Relaxed structures: MnFeNi2

Biaxial strain was applied to MnFeNi2 in the (001) plane. Positive strain is tensile. Indices refer to the conventional cell of the ordered crystal (Pmmm). On the tetragonal axes of the simpler crystal in which Mn and Fe aren't told apart, (001) is of the type {100}. The atoms and the rest of the lattice relaxed, so that the only stress is the imposed one.

MnFeNi2 (Pmmm), -2% biaxial strain in the (001) plane, spin-polarized, relaxed in PBEsol (GPAW):
{"group": "Pmmm", "cell": {"a": 2.433, "b": 3.472, "c": 5.027}, "sites": [["Fe", "1c", 0, 0, 0.5], ["Mn", "1a", 0, 0, 0], ["Ni", "2t", 0.5, 0.5, 0.2532]]}

MnFeNi2 (Pmmm), -1% biaxial strain in the (001) plane, spin-polarized, relaxed in PBEsol (GPAW):
{"group": "Pmmm", "cell": {"a": 2.458, "b": 3.507, "c": 4.991}, "sites": [["Fe", "1c", 0, 0, 0.5], ["Mn", "1a", 0, 0, 0], ["Ni", "2t", 0.5, 0.5, 0.253]]}

MnFeNi2 (Pmmm), +1% biaxial strain in the (001) plane, spin-polarized, relaxed in PBEsol (GPAW):
{"group": "Pmmm", "cell": {"a": 2.508, "b": 3.578, "c": 4.932}, "sites": [["Fe", "1c", 0, 0, 0.5], ["Mn", "1a", 0, 0, 0], ["Ni", "2t", 0.5, 0.5, 0.2528]]}

MnFeNi2 (Pmmm), +2% biaxial strain in the (001) plane, spin-polarized, relaxed in PBEsol (GPAW):
{"group": "Pmmm", "cell": {"a": 2.532, "b": 3.613, "c": 4.907}, "sites": [["Fe", "1c", 0, 0, 0.5], ["Mn", "1a", 0, 0, 0], ["Ni", "2t", 0.5, 0.5, 0.2527]]}

MnFeNi2 (Pmmm), +2% biaxial strain in the (001) plane, other dimensions held, spin-polarized, relaxed in PBEsol (GPAW):
{"group": "Pmmm", "cell": {"a": 2.532, "b": 3.613, "c": 4.96}, "sites": [["Fe", "1c", 0, 0, 0.5], ["Mn", "1a", 0, 0, 0], ["Ni", "2t", 0.5, 0.5, 0.253]]}
